Relaxed structures: Be2Zn3SSe4

One point defect at a time was put into Be2Zn3SSe4: Zn-on-S antisite; Be interstitial; Se interstitial. The perfect cell has 50 atoms. Its lattice was held, and the atoms relaxed.

A neutral Zn-on-S antisite in Be2Zn3SSe4 (I-4m2), 50-atom cell, spin-polarized, relaxed in HSE06:
{"group": "I-4", "cell": {"a": 8.528, "c": 27.453}, "sites": [["Be", "4f", 0, 0.5, 0.5409], ["Be", "8g", 0.1036, 0.1966, 0.4591], ["Be", "8g", 0.1141, 0.2289, 0.0401], ["S", "8g", 0.0868, 0.7046, 0.5009], ["Se", "4e", 0, 0, 0.1958], ["Se", "4e", 0, 0, 0.414], ["Se", "8g", 0.098, 0.6998, 0.0842], ["Se", "8g", 0.1009, 0.7004, 0.3049], ["Se", "8g", 0.1016, 0.7018, 0.9156], ["Se", "8g", 0.1032, 0.6977, 0.6946], ["Zn", "2a", 0, 0, 0], ["Zn", "2d", 0, 0.5, 0.75], ["Zn", "4f", 0, 0.5, 0.1404], ["Zn", "8g", 0.0983, 0.1955, 0.8605], ["Zn", "8g", 0.0987, 0.2024, 0.6408], ["Zn", "8g", 0.1009, 0.2007, 0.2505]]}

A neutral Zn-on-S antisite in Be2Zn3SSe4 (I-4m2), 50-atom cell, spin-polarized, relaxed in PBEsol:
{"group": "I-4", "cell": {"a": 8.467, "c": 27.143}, "sites": [["Be", "4f", 0, 0.5, 0.5411], ["Be", "8g", 0.1039, 0.1963, 0.4589], ["Be", "8g", 0.1132, 0.227, 0.0398], ["S", "8g", 0.0867, 0.7045, 0.501], ["Se", "4e", 0, 0, 0.1962], ["Se", "4e", 0, 0, 0.4134], ["Se", "8g", 0.0978, 0.7006, 0.0845], ["Se", "8g", 0.1009, 0.7, 0.3049], ["Se", "8g", 0.1011, 0.7027, 0.9154], ["Se", "8g", 0.1031, 0.6976, 0.6947], ["Zn", "2a", 0, 0, 0], ["Zn", "2d", 0, 0.5, 0.75], ["Zn", "4f", 0, 0.5, 0.1404], ["Zn", "8g", 0.0983, 0.1952, 0.8601], ["Zn", "8g", 0.0992, 0.2029, 0.641], ["Zn", "8g", 0.101, 0.201, 0.2507]]}

A neutral Zn-on-S antisite in Be2Zn3SSe4 (I-4m2), 50-atom cell, spin-polarized, relaxed in r2SCAN:
{"group": "I-4", "cell": {"a": 8.515, "c": 27.335}, "sites": [["Be", "4e", 0, 0, 0.2914], ["Be", "8g", 0.1035, 0.6966, 0.2087], ["Be", "8g", 0.1131, 0.7268, 0.7902], ["S", "8g", 0.0874, 0.2044, 0.2509], ["Se", "4f", 0, 0.5, 0.1631], ["Se", "4f", 0, 0.5, 0.5538], ["Se", "8g", 0.0981, 0.2001, 0.8351], ["Se", "8g", 0.1008, 0.2002, 0.0546], ["Se", "8g", 0.1013, 0.2021, 0.6648], ["Se", "8g", 0.1029, 0.1978, 0.4449], ["Zn", "2b", 0, 0, 0.5], ["Zn", "2d", 0, 0.5, 0.75], ["Zn", "4e", 0, 0, 0.1091], ["Zn", "8g", 0.0985, 0.6957, 0.6099], ["Zn", "8g", 0.0991, 0.7024, 0.3913], ["Zn", "8g", 0.1008, 0.7007, 0.0005]]}

A neutral Zn-on-S antisite in Be2Zn3SSe4 (I-4m2), 50-atom cell, spin-polarized, relaxed in r2SCAN+rVV10:
{"group": "I-4", "cell": {"a": 8.482, "c": 27.242}, "sites": [["Be", "4f", 0, 0.5, 0.5415], ["Be", "8g", 0.1036, 0.1965, 0.4586], ["Be", "8g", 0.1129, 0.2266, 0.0401], ["S", "8g", 0.0872, 0.7044, 0.5009], ["Se", "4e", 0, 0, 0.1963], ["Se", "4e", 0, 0, 0.413], ["Se", "8g", 0.098, 0.7003, 0.0851], ["Se", "8g", 0.1009, 0.7001, 0.3047], ["Se", "8g", 0.1012, 0.7023, 0.9148], ["Se", "8g", 0.103, 0.6977, 0.6949], ["Zn", "2a", 0, 0, 0], ["Zn", "2d", 0, 0.5, 0.75], ["Zn", "4f", 0, 0.5, 0.1408], ["Zn", "8g", 0.0984, 0.1955, 0.8598], ["Zn", "8g", 0.0991, 0.2026, 0.6413], ["Zn", "8g", 0.1009, 0.2008, 0.2506]]}

A neutral Be interstitial in Be2Zn3SSe4 (I-4m2), 50-atom cell, relaxed in HSE06:
51
Lattice="-7.6277 3.8138 0 3.8138 7.6277 0 -1.9069 5.7207 -13.7263" pbc="T T T"
Zn -5.704 13.33 -13.576
Zn -1.902 5.903 -13.547
Se -3.813 9.55 -12.331
Se -0.063 9.535 -12.207
Se -7.559 9.609 -12.168
Se -3.71 13.341 -12.237
Se -0.089 13.443 -12.223
Zn -7.561 7.636 -10.764
Zn -3.829 11.42 -10.794
Zn -0.014 11.495 -10.793
Zn -3.822 7.707 -10.744
Zn -0.032 7.678 -10.664
Se -1.93 11.434 -9.272
Se 1.926 11.438 -9.308
Se -5.683 7.675 -9.177
Se -1.953 7.656 -9.167
Se -5.709 11.467 -9.229
Be -5.771 5.703 -8.078
Be -1.855 5.683 -8.076
Be 1.901 9.56 -8.057
Be -5.715 9.593 -7.978
Be -1.91 9.594 -7.978
S -3.796 5.446 -7.051
S -3.835 13.439 -6.968
S 0.015 5.727 -6.932
S -0.017 9.516 -6.925
S -3.811 9.811 -6.848
Be -7.637 7.642 -5.873
Be -0.019 7.626 -5.874
Be 0.038 11.332 -5.786
Be -3.832 11.663 -5.783
Be -3.825 6.697 -5.533
Be -3.816 8.928 -4.97
Se -5.66 7.526 -4.685
Se -1.985 7.499 -4.677
Se -1.86 3.828 -4.563
Se 1.82 7.76 -4.614
Se -1.849 11.571 -4.58
Zn -5.111 9.677 -3.208
Zn -2.541 9.66 -3.188
Zn 1.779 9.571 -2.988
Zn -5.686 5.717 -2.912
Zn -1.808 5.677 -2.936
Se 0.241 5.755 -1.701
Se -0.24 9.563 -1.68
Se -0.046 1.938 -1.537
Se -3.752 5.781 -1.482
Se -3.829 9.633 -1.095
Zn 0.013 7.661 -0.191
Zn -3.849 3.754 -0.095
Zn 0.026 3.931 -0.117

A neutral Be interstitial in Be2Zn3SSe4 (I-4m2), 50-atom cell, relaxed in PBEsol:
51
Lattice="-7.5732 3.7866 0 3.7866 7.5732 0 -1.8933 5.6799 -13.5717" pbc="T T T"
Zn -1.885 5.867 -13.389
Zn -5.661 13.229 -13.41
Se -3.785 9.481 -12.212
Se -0.067 9.465 -12.077
Se -3.67 13.243 -12.109
Se -0.095 13.349 -12.099
Se -7.5 9.542 -12.035
Zn -7.505 7.579 -10.655
Zn -3.801 11.332 -10.686
Zn -0.016 11.415 -10.686
Zn -3.794 7.657 -10.64
Zn -0.033 7.625 -10.548
Se -1.917 11.351 -9.187
Se 1.912 11.357 -9.226
Se -5.641 7.624 -9.093
Se -1.943 7.603 -9.082
Se -5.664 11.388 -9.144
Be -1.845 5.645 -7.992
Be -5.725 5.665 -7.993
Be 1.886 9.495 -7.971
Be -5.67 9.526 -7.896
Be -1.899 9.524 -7.895
S -3.77 5.408 -6.982
S 0.014 5.689 -6.855
S -3.806 13.351 -6.891
S -0.015 9.444 -6.849
S -3.784 9.741 -6.778
Be -7.584 7.596 -5.796
Be -0.02 7.569 -5.8
Be 0.041 11.255 -5.716
Be -3.8 11.584 -5.709
Be -3.808 6.618 -5.421
Be -3.796 8.85 -4.914
Se -1.962 7.446 -4.588
Se -5.64 7.482 -4.587
Se -1.848 3.803 -4.49
Se 1.812 7.707 -4.543
Se -1.833 11.491 -4.51
Zn -5.077 9.608 -3.163
Zn -2.532 9.582 -3.158
Zn -1.791 5.634 -2.882
Zn -5.642 5.678 -2.859
Zn 1.76 9.507 -2.938
Se 0.265 5.716 -1.692
Se -0.264 9.495 -1.676
Se -0.052 1.922 -1.513
Se -3.721 5.74 -1.451
Se -3.796 9.559 -1.075
Zn 0.016 7.61 -0.204
Zn -3.826 3.719 -0.101
Zn 0.03 3.908 -0.125

A neutral Be interstitial in Be2Zn3SSe4 (I-4m2), 50-atom cell, relaxed in r2SCAN:
51
Lattice="-7.6159 3.808 0 3.808 7.6159 0 -1.904 5.7119 -13.6675" pbc="T T T"
Zn -1.896 5.896 -13.485
Zn -5.696 13.305 -13.515
Se -3.806 9.535 -12.292
Se -0.063 9.519 -12.163
Se -3.703 13.318 -12.194
Se -0.089 13.422 -12.18
Se -7.546 9.595 -12.122
Zn -3.822 11.398 -10.765
Zn -0.015 11.477 -10.766
Zn -7.549 7.622 -10.737
Zn -3.815 7.697 -10.717
Zn -0.032 7.667 -10.631
Se -1.928 11.414 -9.257
Se 1.923 11.422 -9.297
Se -1.952 7.644 -9.153
Se -5.673 7.664 -9.166
Se -5.699 11.45 -9.216
Be -5.761 5.695 -8.061
Be -1.853 5.674 -8.056
Be 1.899 9.547 -8.039
Be -5.707 9.578 -7.958
Be -1.908 9.577 -7.955
S -3.791 5.439 -7.021
S 0.016 5.718 -6.901
S -0.015 9.499 -6.896
S -3.828 13.423 -6.941
S -3.807 9.791 -6.814
Be -7.626 7.634 -5.831
Be -0.013 7.613 -5.834
Be -3.825 11.655 -5.751
Be 0.037 11.311 -5.748
Be -3.822 6.694 -5.501
Be -3.815 8.913 -4.929
Se -5.659 7.512 -4.628
Se -1.979 7.484 -4.631
Se 1.822 7.753 -4.567
Se -1.858 3.821 -4.515
Se -1.846 11.551 -4.535
Zn -2.55 9.64 -3.166
Zn -5.09 9.668 -3.18
Zn 1.774 9.56 -2.953
Zn -5.68 5.704 -2.88
Zn -1.804 5.667 -2.906
Se 0.245 5.748 -1.69
Se -0.246 9.548 -1.67
Se -0.047 1.934 -1.52
Se -3.746 5.772 -1.467
Se -3.82 9.615 -1.074
Zn 0.014 7.65 -0.193
Zn -3.845 3.747 -0.097
Zn 0.027 3.928 -0.12

A neutral Be interstitial in Be2Zn3SSe4 (I-4m2), 50-atom cell, relaxed in r2SCAN+rVV10:
51
Lattice="-7.5866 3.7933 0 3.7933 7.5866 0 -1.8967 5.69 -13.6208" pbc="T T T"
Zn -5.676 13.25 -13.463
Zn -1.889 5.881 -13.434
Se -3.794 9.498 -12.259
Se -3.685 13.264 -12.155
Se -0.068 9.48 -12.122
Se -7.514 9.559 -12.08
Se -0.094 13.374 -12.141
Zn -7.517 7.591 -10.703
Zn -3.801 7.672 -10.684
Zn -3.809 11.351 -10.731
Zn -0.016 11.434 -10.733
Zn -0.033 7.638 -10.592
Se 1.915 11.377 -9.271
Se -5.675 11.405 -9.186
Se -1.92 11.368 -9.229
Se -5.651 7.636 -9.136
Se -1.947 7.615 -9.123
Be -5.737 5.673 -8.034
Be -1.847 5.652 -8.03
Be 1.891 9.511 -8.011
Be -5.682 9.54 -7.93
Be -1.901 9.539 -7.929
S -3.777 5.419 -6.999
S 0.015 5.697 -6.879
S -0.014 9.461 -6.874
S -3.812 13.373 -6.918
S -3.791 9.751 -6.792
Be -7.596 7.607 -5.809
Be -0.014 7.582 -5.813
Be 0.038 11.267 -5.727
Be -3.808 11.611 -5.728
Be -3.808 6.663 -5.473
Be -3.795 8.878 -4.91
Se -5.643 7.49 -4.605
Se -1.965 7.458 -4.608
Se -1.85 3.806 -4.498
Se 1.815 7.72 -4.549
Se -1.837 11.506 -4.516
Zn -5.066 9.629 -3.164
Zn -2.532 9.599 -3.146
Zn -1.796 5.646 -2.894
Zn -5.66 5.687 -2.871
Zn 1.765 9.522 -2.944
Se 0.252 5.725 -1.691
Se -0.255 9.51 -1.671
Se -0.051 1.925 -1.516
Se -3.732 5.753 -1.463
Se -3.808 9.579 -1.062
Zn 0.013 7.619 -0.198
Zn -3.836 3.732 -0.102
Zn 0.027 3.916 -0.124

A neutral Se interstitial in Be2Zn3SSe4 (I-4m2), 50-atom cell, relaxed in HSE06:
51
Lattice="-7.6277 3.8138 0 3.8138 7.6277 0 -1.9069 5.7207 -13.7263" pbc="T T T"
Zn -5.711 9.543 -13.723
Zn -1.896 9.537 -13.724
Zn 1.868 13.35 -13.716
Se -7.622 9.45 -12.282
Se 0.016 9.585 -12.261
Se -3.803 9.513 -12.227
Se -3.8 13.307 -12.211
Se -0.023 13.37 -12.199
Zn -7.506 11.412 -10.934
Zn -7.584 7.586 -10.716
Zn -3.804 7.65 -10.668
Zn -3.773 11.388 -10.709
Zn -0.022 11.457 -10.711
Se -1.731 7.468 -9.408
Se -5.742 11.498 -9.292
Se -5.73 7.685 -9.151
Se -1.903 11.388 -9.155
Se 1.917 11.407 -9.245
Be -1.535 9.373 -8.134
Be -5.715 5.725 -7.959
Be -1.941 5.659 -8.038
Be 1.958 9.547 -8.001
Be -6.083 9.702 -8.022
S -3.239 8.668 -7.3
S -3.809 5.535 -6.898
S 0.136 9.492 -6.863
S -3.805 13.516 -6.865
S -0.188 5.779 -6.841
Se -4.616 10.061 -6.403
Be -3.638 7.305 -5.769
Be 0.013 11.373 -5.762
Be -7.626 7.712 -5.739
Be -0.041 7.671 -5.687
Be -3.884 11.888 -5.566
Se -5.668 7.608 -4.565
Se -1.909 3.852 -4.502
Se -1.921 11.462 -4.541
Se -1.89 7.605 -4.431
Se 1.778 7.814 -4.339
Zn -5.711 9.542 -3.065
Zn -5.716 5.745 -3.012
Zn -1.969 9.575 -3.011
Zn -1.965 2.078 -2.856
Zn -1.887 5.717 -2.936
Se 0.011 1.912 -1.486
Se -3.822 5.729 -1.487
Se 0.038 5.709 -1.498
Se -3.848 9.551 -1.506
Se -0.082 9.551 -1.465
Zn -3.784 7.648 -0.008
Zn 0.001 7.615 0.001

A neutral Se interstitial in Be2Zn3SSe4 (I-4m2), 50-atom cell, relaxed in PBEsol:
51
Lattice="-7.5732 3.7866 0 3.7866 7.5732 0 -1.8933 5.6799 -13.5717" pbc="T T T"
Zn -1.882 9.466 -13.57
Zn 1.852 13.253 -13.556
Se -7.567 9.376 -12.148
Se -3.777 9.44 -12.098
Se 0.015 9.516 -12.124
Se -3.772 13.208 -12.078
Se -0.028 13.274 -12.066
Zn -7.428 11.325 -10.821
Zn -7.528 7.527 -10.601
Zn -3.775 7.593 -10.557
Zn -3.742 11.301 -10.601
Zn -0.022 11.376 -10.596
Se -1.712 7.41 -9.323
Se 1.904 11.323 -9.157
Se -5.686 11.405 -9.189
Se -5.686 7.63 -9.063
Se -1.889 11.311 -9.067
Be -1.51 9.313 -8.058
Be -1.937 5.62 -7.953
Be -5.672 5.685 -7.878
Be 1.955 9.475 -7.914
Be -6.027 9.62 -7.921
S -3.226 8.598 -7.284
S -3.787 5.493 -6.824
S -0.193 5.741 -6.759
S 0.144 9.424 -6.783
S -3.772 13.429 -6.791
Se -4.585 9.981 -6.275
Be -3.628 7.274 -5.717
Be -7.573 7.667 -5.664
Be 0.014 11.287 -5.689
Be -0.044 7.614 -5.624
Be -3.849 11.82 -5.487
Se -5.631 7.553 -4.498
Se -1.899 11.381 -4.473
Se -1.897 3.828 -4.435
Se -1.89 7.565 -4.379
Se 1.76 7.757 -4.271
Zn -5.677 5.703 -2.968
Zn -5.674 9.471 -3.017
Zn -1.962 9.508 -2.967
Zn -1.884 5.689 -2.902
Zn -1.949 2.074 -2.807
Se 0.013 1.893 -1.463
Se -3.798 5.689 -1.464
Se 0.03 5.665 -1.48
Se -3.825 9.483 -1.481
Se -0.087 9.478 -1.446
Zn -3.777 3.793 0
Zn -3.757 7.593 -0.005
Zn -0.001 7.556 -0.002

A neutral Se interstitial in Be2Zn3SSe4 (I-4m2), 50-atom cell, relaxed in r2SCAN:
51
Lattice="-7.6159 3.808 0 3.808 7.6159 0 -1.904 5.7119 -13.6675" pbc="T T T"
Zn -5.702 9.529 -13.665
Zn -1.894 9.52 -13.665
Zn 1.865 13.328 -13.656
Se -7.61 9.435 -12.238
Se -3.798 9.497 -12.183
Se 0.015 9.568 -12.216
Se -3.794 13.285 -12.168
Se -0.025 13.348 -12.156
Zn -7.49 11.392 -10.903
Zn -7.572 7.573 -10.688
Zn -3.765 11.369 -10.682
Zn -0.023 11.438 -10.682
Zn -3.8 7.636 -10.64
Se -1.73 7.455 -9.398
Se -5.728 11.477 -9.277
Se 1.914 11.387 -9.233
Se -5.721 7.672 -9.138
Se -1.9 11.372 -9.141
Be -1.529 9.361 -8.116
Be -1.939 5.647 -8.019
Be 1.96 9.531 -7.98
Be -6.07 9.688 -7.994
Be -5.706 5.716 -7.938
S -3.226 8.656 -7.277
S -3.805 5.525 -6.869
S -0.191 5.772 -6.812
S 0.14 9.477 -6.835
S -3.797 13.497 -6.833
Se -4.606 10.053 -6.368
Be -3.631 7.298 -5.738
Be -7.616 7.703 -5.7
Be 0.014 11.354 -5.725
Be -0.045 7.661 -5.648
Be -3.873 11.874 -5.525
Se -1.908 3.847 -4.455
Se -5.662 7.597 -4.518
Se -1.914 11.444 -4.495
Se -1.892 7.597 -4.387
Se 1.772 7.799 -4.292
Zn -5.708 5.737 -2.982
Zn -5.705 9.525 -3.032
Zn -1.967 9.561 -2.979
Zn -1.888 5.71 -2.908
Zn -1.962 2.075 -2.827
Se 0.011 1.907 -1.471
Se -3.817 5.721 -1.472
Se 0.034 5.698 -1.483
Se -3.844 9.536 -1.491
Se -0.081 9.536 -1.45
Zn -3.779 7.637 -0.007
Zn 0 7.602 -0.001

A neutral Se interstitial in Be2Zn3SSe4 (I-4m2), 50-atom cell, relaxed in r2SCAN+rVV10:
51
Lattice="-7.5866 3.7933 0 3.7933 7.5866 0 -1.8967 5.69 -13.6208" pbc="T T T"
Zn -5.679 9.492 -13.619
Zn -1.885 9.482 -13.619
Zn 1.854 13.277 -13.607
Se -7.581 9.394 -12.198
Se 0.015 9.535 -12.174
Se -3.783 9.457 -12.144
Se -3.778 13.231 -12.126
Se -0.028 13.298 -12.112
Zn -7.453 11.347 -10.872
Zn -7.542 7.542 -10.651
Zn -3.786 7.608 -10.6
Zn -3.748 11.321 -10.646
Zn -0.025 11.396 -10.643
Se -1.718 7.424 -9.371
Se 1.907 11.342 -9.203
Se -5.702 11.43 -9.245
Se -5.699 7.644 -9.106
Se -1.895 11.329 -9.108
Be -1.517 9.325 -8.094
Be -1.935 5.626 -7.993
Be 1.956 9.493 -7.953
Be -6.047 9.648 -7.966
Be -5.685 5.694 -7.91
S -3.214 8.621 -7.261
S -3.792 5.502 -6.848
S -0.193 5.752 -6.787
S 0.143 9.438 -6.811
S -3.782 13.449 -6.811
Se -4.587 10.016 -6.34
Be -3.623 7.271 -5.719
Be -7.587 7.678 -5.68
Be 0.014 11.306 -5.706
Be -0.045 7.632 -5.628
Be -3.858 11.834 -5.5
Se -5.64 7.567 -4.504
Se -1.905 11.399 -4.48
Se -1.9 3.834 -4.439
Se -1.889 7.572 -4.371
Se 1.764 7.773 -4.272
Zn -5.686 5.713 -2.972
Zn -5.683 9.488 -3.025
Zn -1.963 9.526 -2.968
Zn -1.883 5.691 -2.897
Zn -1.955 2.074 -2.811
Se 0.012 1.897 -1.466
Se -3.804 5.699 -1.465
Se 0.034 5.674 -1.48
Se -3.832 9.5 -1.484
Se -0.085 9.498 -1.445
Zn -3.763 7.609 -0.006
Zn 0 7.571 -0.003
